Relaxed structures: PuOCl

Films of PuOCl with (100) faces were cut to different thicknesses. Each has the bulk's composition, and bare surfaces. The in-plane lattice was held at the bulk's, and all atoms relaxed.

PuOCl (P4/nmm), spin-polarized, relaxed in PBEsol:
{"group": "P4/nmm", "origin": 2, "cell": {"a": 3.926, "c": 6.685}, "sites": [["Cl", "2c", 0.25, 0.25, 0.6298], ["O", "2a", 0.25, 0.75, 0], ["Pu", "2c", 0.25, 0.25, 0.1758]]}

The (100) surface of PuOCl (P4/nmm), 3.9 Å film, spin-polarized, relaxed in PBEsol:
6
Lattice="3.9258 0 0 0 6.6856 0 0 0 14.963" pbc="T T F"
Cl 1.963 2.837 5.947
O 0 6.081 6.733
Pu 1.963 5.257 7.438
Pu 0 1.428 7.525
O 1.963 0.605 8.23
Cl 0 3.849 9.016

The (100) surface of PuOCl (P4/nmm), 5.9 Å film, spin-polarized, relaxed in PBEsol:
9
Lattice="3.9258 0 0 0 6.6856 0 0 0 16.926" pbc="T T F"
Cl 1.963 2.561 6.51
O 0 6.484 6.524
Pu 1.963 5.53 6.662
O 1.963 0.076 8.463
Pu 0 1.266 8.463
Cl 0 4.236 8.463
Pu 1.963 5.53 10.264
Cl 1.963 2.561 10.416
O 0 6.484 10.402

The (100) surface of PuOCl (P4/nmm), 7.9 Å film, spin-polarized, relaxed in PBEsol:
12
Lattice="3.9258 0 0 0 6.6856 0 0 0 18.889" pbc="T T F"
Cl 1.963 2.444 6.45
O 0 6.31 6.528
Pu 1.963 5.313 6.801
Pu 0 1.123 8.252
O 1.963 6.638 8.508
Cl 0 4.166 8.593
Cl 1.963 2.52 10.296
O 0 0.047 10.381
Pu 1.963 5.563 10.637
Pu 0 1.373 12.088
O 1.963 0.376 12.361
Cl 0 4.242 12.439

The (100) surface of PuOCl (P4/nmm), 9.8 Å film, spin-polarized, relaxed in PBEsol:
15
Lattice="3.9258 0 0 0 6.6856 0 0 0 20.852" pbc="T T F"
Cl 1.963 2.562 6.488
O 0 6.418 6.522
Pu 1.963 5.455 6.723
Pu 0 1.233 8.356
O 1.963 0.061 8.458
Cl 0 4.233 8.587
O 0 0.095 10.426
Cl 1.963 2.48 10.426
Pu 1.963 5.599 10.426
Cl 0 4.233 12.265
O 1.963 0.061 12.394
Pu 0 1.233 12.496
Pu 1.963 5.455 14.129
O 0 6.418 14.33
Cl 1.963 2.562 14.364
